Crystal record: Zn2SbBr (R-3m)

This crystal was derived from Zn2AsBr (R-3m; itself made from SnTe by substitution) by replacing As by Sb.

Structure relaxed by r2SCAN in the program VASP. Relaxed separately: PBE (VASP) and the machine-learned potential MACE-MPA-0.

Computing times, on virtual CPUs of a shared server
Method | k-points | One run
r2SCAN (VASP) | 10×10×10 | not given
r2SCAN (GPAW) | 10×10×10 | 19 min on 8 CPUs
PBE (VASP) | 10×10×10 | not given
MACE-MPA-0 | n/a | under 1 s on 1 CPU
One run is the wall time to compute the 4-atom cell from scratch, at fixed geometry with those k-points, plus any analysis of its bands, orbitals and charges, which differs between methods.

A machine-learned potential finds that this structure, once disturbed, distorts and gains at least 103 meV per atom. The density of states is a broadened average over interpolated bands, and can be 20% or more from the value at the Fermi level itself. The formation energy's elemental references include the Br2 molecule. The Fermi velocity is from interpolated bands, which at times puts it 10 to 20% too low.

Trigonal, R-3m (No. 166, hexagonal axes), with a = 4.062 Å, c = 19.790 Å
Zn 6c (0, 0, 0.2365)
Sb 3b (0, 0, 1/2)
Br 3a (0, 0, 0)

Property | r2SCAN | PBE | MACE-MPA-0
Formation energy (eV/atom) | −0.213 | −0.152 | −0.194
Volume per atom (Å³) | 23.57 | 24.33 | 23.46
Density of states at E_F (states/eV per atom) | 0.24 | 0.28 | n/a
Highest phonon at Γ (cm⁻¹) | n/a | n/a | 134
Mean Fermi velocity (10⁵ m/s) | 8.2 | 7.8 | n/a

It has no band gap in r2SCAN, and the states at the Fermi level are mainly Sb p and Zn s.

At 0 K, local-orbital PBE in the program SIESTA finds no imaginary vibration at the zone centre, though MACE-MPA-0 finds it unstable against strain.